Ba2Mg2AlGa (Imma)

This crystal was modelled from BaMgGa (P4/nmm) by replacing 50% of the Ga by Al in an ordered pattern.

Method
We optimised the atoms and lattice with plane-wave r2SCAN in VASP, keeping the symmetry. We then ran LDA (GPAW) on the result. For comparison we relaxed it with PBEsol (VASP) and the machine-learned potential PET-OMAD-S.

Computing times, on virtual CPUs of a shared Intel Xeon server
Method | k-points | One run
r2SCAN (VASP) | 5×5×5 | not given
r2SCAN (GPAW) | 5×5×5 | 22 min on 8 CPUs
PBEsol (VASP) | 5×5×5 | not given
LDA (GPAW) | 5×5×5 | 7.2 min on 2 CPUs
MGGAC (VASP) | 5×5×5 | not given
PET-OMAD-S | n/a | under 1 s on 1 CPU
One run is the wall time to compute the 12-atom cell from scratch, at fixed geometry with those k-points, plus any analysis of its bands, orbitals and charges, which differs between methods.

The density of states is a broadened average over interpolated bands, and can be 20% or more from the value at the Fermi level itself.

Properties
Formation energy (eV/atom): r2SCAN gives −0.275, PBEsol gives −0.234, PET-OMAD-S gives −0.224
Volume per atom (Å³): r2SCAN gives 31.50, PBEsol gives 30.26, PET-OMAD-S gives 30.35
Bulk modulus (GPa): PET-OMAD-S gives 24
Density of states within 0.4 eV of E_F (states/eV per atom): r2SCAN gives 0.69, PBEsol gives 0.77, LDA gives 0.77

It has no band gap in r2SCAN.

Stability
At 0 K, PET-OMAD-S finds no imaginary vibration in a supercell of 48 atoms.

Structure
{"space_group": "Imma (No. 74)", "abc_angstrom": [6.811, 6.844, 16.219], "angles": [90, 90, 90], "sites": [["Mg", "8g", 0.25, 0.0109, 0.25], ["Ga", "4e", 0, 0.25, 0.3518], ["Al", "4e", 0, 0.75, 0.1534], ["Ba", "4e", 0, 0.25, 0.5841], ["Ba", "4e", 0, 0.25, 0.081]]}